Relaxed structures: Cs2TlAs

In Cs2TlAs, every Cs atom was replaced by K or Rb. Each began in the structure of Cs2TlAs, and the atoms and the lattice relaxed within its symmetry.

Cs2TlAs (Amm2), relaxed in PBEsol (VASP):
{"group": "Amm2", "cell": {"a": 4.42, "b": 5.597, "c": 13.746}, "sites": [["As", "2b", 0.5, 0, 0.4243], ["Cs", "2a", 0, 0, 0.0013], ["Cs", "2b", 0.5, 0, 0.7008], ["Tl", "2a", 0, 0, 0.3013]]}

Cs2TlAs (Amm2), relaxed in WC (GPAW):
{"group": "Amm2", "cell": {"a": 4.41, "b": 5.595, "c": 13.743}, "sites": [["As", "2b", 0.5, 0, 0.4242], ["Cs", "2a", 0, 0, 0.0014], ["Cs", "2b", 0.5, 0, 0.7009], ["Tl", "2a", 0, 0, 0.3012]]}

Cs2TlAs (Amm2), relaxed in CAM-B3LYP (VASP):
{"group": "Amm2", "cell": {"a": 4.453, "b": 5.794, "c": 14.129}, "sites": [["As", "2b", 0.5, 0, 0.4226], ["Cs", "2a", 0, 0, 0.0005], ["Cs", "2b", 0.5, 0, 0.7008], ["Tl", "2a", 0, 0, 0.3038]]}

K2TlAs (Amm2), relaxed in PBEsol (VASP):
{"group": "Amm2", "cell": {"a": 4.327, "b": 5.17, "c": 12.64}, "sites": [["As", "2b", 0.5, 0, 0.4307], ["K", "2a", 0, 0, 0.9998], ["K", "2b", 0.5, 0, 0.7022], ["Tl", "2a", 0, 0, 0.295]]}

K2TlAs (Amm2), relaxed in WC (GPAW):
{"group": "Amm2", "cell": {"a": 4.316, "b": 5.169, "c": 12.642}, "sites": [["As", "2b", 0.5, 0, 0.4306], ["K", "2a", 0, 0, 0.9999], ["K", "2b", 0.5, 0, 0.702], ["Tl", "2a", 0, 0, 0.2951]]}

K2TlAs (Amm2), relaxed in HSE06 (VASP):
{"group": "Amm2", "cell": {"a": 4.346, "b": 5.274, "c": 12.827}, "sites": [["As", "2b", 0.5, 0, 0.4306], ["K", "2a", 0, 0, 0.9997], ["K", "2b", 0.5, 0, 0.7003], ["Tl", "2a", 0, 0, 0.2971]]}

K2TlAs (Amm2), relaxed in CAM-B3LYP (VASP):
{"group": "Amm2", "cell": {"a": 4.321, "b": 5.249, "c": 12.801}, "sites": [["As", "2b", 0.5, 0, 0.4304], ["K", "2a", 0, 0, 0.0003], ["K", "2b", 0.5, 0, 0.6999], ["Tl", "2a", 0, 0, 0.2971]]}

Rb2TlAs (Amm2), relaxed in PBEsol (VASP):
{"group": "Amm2", "cell": {"a": 4.379, "b": 5.395, "c": 13.153}, "sites": [["As", "2b", 0.5, 0, 0.4277], ["Rb", "2a", 0, 0, 0.9997], ["Rb", "2b", 0.5, 0, 0.7019], ["Tl", "2a", 0, 0, 0.2984]]}

Rb2TlAs (Amm2), relaxed in WC (GPAW):
{"group": "Amm2", "cell": {"a": 4.37, "b": 5.398, "c": 13.164}, "sites": [["As", "2b", 0.5, 0, 0.4276], ["Rb", "2a", 0, 0, 0.9998], ["Rb", "2b", 0.5, 0, 0.7018], ["Tl", "2a", 0, 0, 0.2985]]}

Rb2TlAs (Amm2), relaxed in HSE06 (VASP):
{"group": "Amm2", "cell": {"a": 4.404, "b": 5.517, "c": 13.373}, "sites": [["As", "2b", 0.5, 0, 0.4275], ["Rb", "2a", 0, 0, 0.9993], ["Rb", "2b", 0.5, 0, 0.7004], ["Tl", "2a", 0, 0, 0.3005]]}

Rb2TlAs (Amm2), relaxed in CAM-B3LYP (VASP):
{"group": "Amm2", "cell": {"a": 4.384, "b": 5.516, "c": 13.378}, "sites": [["As", "2b", 0.5, 0, 0.4271], ["Rb", "2a", 0, 0, 0.9999], ["Rb", "2b", 0.5, 0, 0.7004], ["Tl", "2a", 0, 0, 0.3004]]}

Rb2TlAs (Amm2), held on the lattice of Cs2TlAs, relaxed in r2SCAN (VASP):
{"group": "Amm2", "cell": {"a": 4.464, "b": 5.708, "c": 13.972}, "sites": [["As", "2b", 0.5, 0, 0.4271], ["Rb", "2a", 0, 0, 0.9946], ["Rb", "2b", 0.5, 0, 0.702], ["Tl", "2a", 0, 0, 0.304]]}

Rb2TlAs (Amm2), held on the lattice of Cs2TlAs, relaxed in PBEsol (VASP):
{"group": "Amm2", "cell": {"a": 4.42, "b": 5.598, "c": 13.746}, "sites": [["As", "2b", 0.5, 0, 0.4276], ["Rb", "2a", 0, 0, 0.9959], ["Rb", "2b", 0.5, 0, 0.7008], ["Tl", "2a", 0, 0, 0.3034]]}

Rb2TlAs (Amm2), held on the lattice of Cs2TlAs, relaxed in WC (GPAW):
{"group": "Amm2", "cell": {"a": 4.41, "b": 5.595, "c": 13.743}, "sites": [["As", "2b", 0.5, 0, 0.4274], ["Rb", "2a", 0, 0, 0.996], ["Rb", "2b", 0.5, 0, 0.701], ["Tl", "2a", 0, 0, 0.3033]]}

Rb2TlAs (Amm2), held on the lattice of Cs2TlAs, relaxed in HSE06 (VASP):
{"group": "Amm2", "cell": {"a": 4.461, "b": 5.751, "c": 14.034}, "sites": [["As", "2b", 0.5, 0, 0.428], ["Rb", "2a", 0, 0, 0.9948], ["Rb", "2b", 0.5, 0, 0.6984], ["Tl", "2a", 0, 0, 0.3066]]}

Rb2TlAs (Amm2), held on the lattice of Cs2TlAs, relaxed in CAM-B3LYP (VASP):
{"group": "Amm2", "cell": {"a": 4.453, "b": 5.795, "c": 14.13}, "sites": [["As", "2b", 0.5, 0, 0.4268], ["Rb", "2a", 0, 0, 0.9949], ["Rb", "2b", 0.5, 0, 0.6991], ["Tl", "2a", 0, 0, 0.3068]]}
